Relaxed structures: Y3Au2Ag

In Y3Au2Ag, every Au atom was replaced by Li, Cu or Cd. Each began in the structure of Y3Au2Ag, and the atoms and the lattice relaxed within its symmetry.

Y3Au2Ag (P4/mmm), relaxed in WC (GPAW):
{"group": "P4/mmm", "cell": {"a": 3.565, "c": 10.679}, "sites": [["Ag", "1d", 0.5, 0.5, 0.5], ["Au", "2h", 0.5, 0.5, 0.1677], ["Y", "1a", 0, 0, 0], ["Y", "2g", 0, 0, 0.3295]]}

Y3Au2Ag (P4/mmm), relaxed in MS-PBEl (VASP):
{"group": "P4/mmm", "cell": {"a": 3.605, "c": 10.797}, "sites": [["Ag", "1d", 0.5, 0.5, 0.5], ["Au", "2h", 0.5, 0.5, 0.1673], ["Y", "1a", 0, 0, 0], ["Y", "2g", 0, 0, 0.3283]]}

Y3Au2Ag (P4/mmm), relaxed in r2SCAN+D3(BJ)+SOC (our DFT code):
{"group": "P4/mmm", "cell": {"a": 3.575, "c": 10.682}, "sites": [["Ag", "1d", 0.5, 0.5, 0.5], ["Au", "2h", 0.5, 0.5, 0.1677], ["Y", "1a", 0, 0, 0], ["Y", "2g", 0, 0, 0.3285]]}

Y3Au2Ag (P4/mmm), relaxed in HSE06 (our DFT code):
{"group": "P4/mmm", "cell": {"a": 3.615, "c": 10.828}, "sites": [["Ag", "1d", 0.5, 0.5, 0.5], ["Au", "2h", 0.5, 0.5, 0.1664], ["Y", "1a", 0, 0, 0], ["Y", "2g", 0, 0, 0.3279]]}

Y3Au2Ag (P4/mmm), relaxed in HISS+SOC (our DFT code):
{"group": "P4/mmm", "cell": {"a": 3.609, "c": 10.821}, "sites": [["Ag", "1d", 0.5, 0.5, 0.5], ["Au", "2h", 0.5, 0.5, 0.1666], ["Y", "1a", 0, 0, 0], ["Y", "2g", 0, 0, 0.3273]]}

Y3Au2Ag (P4/mmm), relaxed in LDA (SIESTA):
{"group": "P4/mmm", "cell": {"a": 3.496, "c": 10.499}, "sites": [["Ag", "1d", 0.5, 0.5, 0.5], ["Au", "2h", 0.5, 0.5, 0.1667], ["Y", "1a", 0, 0, 0], ["Y", "2g", 0, 0, 0.33]]}

Y3Li2Ag (P4/mmm), relaxed in PBEsol (our DFT code):
{"group": "P4/mmm", "cell": {"a": 3.646, "c": 10.895}, "sites": [["Ag", "1d", 0.5, 0.5, 0.5], ["Li", "2h", 0.5, 0.5, 0.1695], ["Y", "1a", 0, 0, 0], ["Y", "2g", 0, 0, 0.3418]]}

Y3Li2Ag (P4/mmm), relaxed in WC (GPAW):
{"group": "P4/mmm", "cell": {"a": 3.652, "c": 10.9}, "sites": [["Ag", "1d", 0.5, 0.5, 0.5], ["Li", "2h", 0.5, 0.5, 0.1695], ["Y", "1a", 0, 0, 0], ["Y", "2g", 0, 0, 0.3422]]}

Y3Li2Ag (P4/mmm), relaxed in r2SCAN+D3(BJ)+SOC (our DFT code):
{"group": "P4/mmm", "cell": {"a": 3.664, "c": 10.995}, "sites": [["Ag", "1d", 0.5, 0.5, 0.5], ["Li", "2h", 0.5, 0.5, 0.1696], ["Y", "1a", 0, 0, 0], ["Y", "2g", 0, 0, 0.3414]]}

Y3Li2Ag (P4/mmm), relaxed in HSE06 (our DFT code):
{"group": "P4/mmm", "cell": {"a": 3.709, "c": 11.041}, "sites": [["Ag", "1d", 0.5, 0.5, 0.5], ["Li", "2h", 0.5, 0.5, 0.1701], ["Y", "1a", 0, 0, 0], ["Y", "2g", 0, 0, 0.3405]]}

Y3Li2Ag (P4/mmm), relaxed in HISS+SOC (our DFT code):
{"group": "P4/mmm", "cell": {"a": 3.716, "c": 11.111}, "sites": [["Ag", "1d", 0.5, 0.5, 0.5], ["Li", "2h", 0.5, 0.5, 0.1704], ["Y", "1a", 0, 0, 0], ["Y", "2g", 0, 0, 0.341]]}

Y3Cu2Ag (P4/mmm), relaxed in WC (GPAW):
{"group": "P4/mmm", "cell": {"a": 3.47, "c": 10.504}, "sites": [["Ag", "1d", 0.5, 0.5, 0.5], ["Cu", "2h", 0.5, 0.5, 0.1621], ["Y", "1a", 0, 0, 0], ["Y", "2g", 0, 0, 0.3219]]}

Y3Cu2Ag (P4/mmm), relaxed in r2SCAN+D3(BJ)+SOC (our DFT code):
{"group": "P4/mmm", "cell": {"a": 3.483, "c": 10.532}, "sites": [["Ag", "1d", 0.5, 0.5, 0.5], ["Cu", "2h", 0.5, 0.5, 0.1622], ["Y", "1a", 0, 0, 0], ["Y", "2g", 0, 0, 0.3214]]}

Y3Cu2Ag (P4/mmm), relaxed in HSE06 (our DFT code):
{"group": "P4/mmm", "cell": {"a": 3.529, "c": 10.729}, "sites": [["Ag", "1d", 0.5, 0.5, 0.5], ["Cu", "2h", 0.5, 0.5, 0.1622], ["Y", "1a", 0, 0, 0], ["Y", "2g", 0, 0, 0.3218]]}

Y3Cu2Ag (P4/mmm), relaxed in HISS+SOC (our DFT code):
{"group": "P4/mmm", "cell": {"a": 3.535, "c": 10.745}, "sites": [["Ag", "1d", 0.5, 0.5, 0.5], ["Cu", "2h", 0.5, 0.5, 0.1626], ["Y", "1a", 0, 0, 0], ["Y", "2g", 0, 0, 0.3214]]}

Y3Cd2Ag (P4/mmm), relaxed in PBEsol (our DFT code):
{"group": "P4/mmm", "cell": {"a": 3.636, "c": 11.075}, "sites": [["Ag", "1d", 0.5, 0.5, 0.5], ["Cd", "2h", 0.5, 0.5, 0.168], ["Y", "1a", 0, 0, 0], ["Y", "2g", 0, 0, 0.3409]]}

Y3Cd2Ag (P4/mmm), relaxed in WC (GPAW):
{"group": "P4/mmm", "cell": {"a": 3.638, "c": 11.035}, "sites": [["Ag", "1d", 0.5, 0.5, 0.5], ["Cd", "2h", 0.5, 0.5, 0.1682], ["Y", "1a", 0, 0, 0], ["Y", "2g", 0, 0, 0.3406]]}

Y3Cd2Ag (P4/mmm), relaxed in MS-PBEl (VASP):
{"group": "P4/mmm", "cell": {"a": 3.696, "c": 11.211}, "sites": [["Ag", "1d", 0.5, 0.5, 0.5], ["Cd", "2h", 0.5, 0.5, 0.1681], ["Y", "1a", 0, 0, 0], ["Y", "2g", 0, 0, 0.3408]]}

Y3Cd2Ag (P4/mmm), relaxed in r2SCAN+D3(BJ)+SOC (our DFT code):
{"group": "P4/mmm", "cell": {"a": 3.658, "c": 11.126}, "sites": [["Ag", "1d", 0.5, 0.5, 0.5], ["Cd", "2h", 0.5, 0.5, 0.1682], ["Y", "1a", 0, 0, 0], ["Y", "2g", 0, 0, 0.3408]]}

Y3Cd2Ag (P4/mmm), relaxed in HSE06 (our DFT code):
{"group": "P4/mmm", "cell": {"a": 3.727, "c": 11.096}, "sites": [["Ag", "1d", 0.5, 0.5, 0.5], ["Cd", "2h", 0.5, 0.5, 0.1671], ["Y", "1a", 0, 0, 0], ["Y", "2g", 0, 0, 0.3412]]}

Y3Cd2Ag (P4/mmm), relaxed in HISS+SOC (our DFT code):
{"group": "P4/mmm", "cell": {"a": 3.732, "c": 11.073}, "sites": [["Ag", "1d", 0.5, 0.5, 0.5], ["Cd", "2h", 0.5, 0.5, 0.1672], ["Y", "1a", 0, 0, 0], ["Y", "2g", 0, 0, 0.3411]]}

Y3Cd2Ag (P4/mmm), relaxed in LDA (SIESTA):
{"group": "P4/mmm", "cell": {"a": 3.57, "c": 10.838}, "sites": [["Ag", "1d", 0.5, 0.5, 0.5], ["Cd", "2h", 0.5, 0.5, 0.1697], ["Y", "1a", 0, 0, 0], ["Y", "2g", 0, 0, 0.3409]]}

Y3Cu2Ag (P4/mmm), held on the lattice of Y3Au2Ag, relaxed in r2SCAN (our DFT code):
{"group": "P4/mmm", "cell": {"a": 3.601, "c": 10.778}, "sites": [["Ag", "1d", 0.5, 0.5, 0.5], ["Cu", "2h", 0.5, 0.5, 0.1631], ["Y", "1a", 0, 0, 0], ["Y", "2g", 0, 0, 0.3219]]}

Y3Cu2Ag (P4/mmm), held on the lattice of Y3Au2Ag, relaxed in PBEsol (our DFT code):
{"group": "P4/mmm", "cell": {"a": 3.568, "c": 10.641}, "sites": [["Ag", "1d", 0.5, 0.5, 0.5], ["Cu", "2h", 0.5, 0.5, 0.1628], ["Y", "1a", 0, 0, 0], ["Y", "2g", 0, 0, 0.3223]]}

Y3Cu2Ag (P4/mmm), held on the lattice of Y3Au2Ag, relaxed in WC (GPAW):
{"group": "P4/mmm", "cell": {"a": 3.565, "c": 10.679}, "sites": [["Ag", "1d", 0.5, 0.5, 0.5], ["Cu", "2h", 0.5, 0.5, 0.1628], ["Y", "1a", 0, 0, 0], ["Y", "2g", 0, 0, 0.3226]]}

Y3Cu2Ag (P4/mmm), held on the lattice of Y3Au2Ag, relaxed in r2SCAN+D3(BJ)+SOC (our DFT code):
{"group": "P4/mmm", "cell": {"a": 3.575, "c": 10.682}, "sites": [["Ag", "1d", 0.5, 0.5, 0.5], ["Cu", "2h", 0.5, 0.5, 0.1629], ["Y", "1a", 0, 0, 0], ["Y", "2g", 0, 0, 0.322]]}

Y3Cu2Ag (P4/mmm), held on the lattice of Y3Au2Ag, relaxed in HSE06 (our DFT code):
{"group": "P4/mmm", "cell": {"a": 3.615, "c": 10.828}, "sites": [["Ag", "1d", 0.5, 0.5, 0.5], ["Cu", "2h", 0.5, 0.5, 0.1637], ["Y", "1a", 0, 0, 0], ["Y", "2g", 0, 0, 0.3227]]}

Y3Cu2Ag (P4/mmm), held on the lattice of Y3Au2Ag, relaxed in HISS+SOC (our DFT code):
{"group": "P4/mmm", "cell": {"a": 3.61, "c": 10.816}, "sites": [["Ag", "1d", 0.5, 0.5, 0.5], ["Cu", "2h", 0.5, 0.5, 0.164], ["Y", "1a", 0, 0, 0], ["Y", "2g", 0, 0, 0.3224]]}
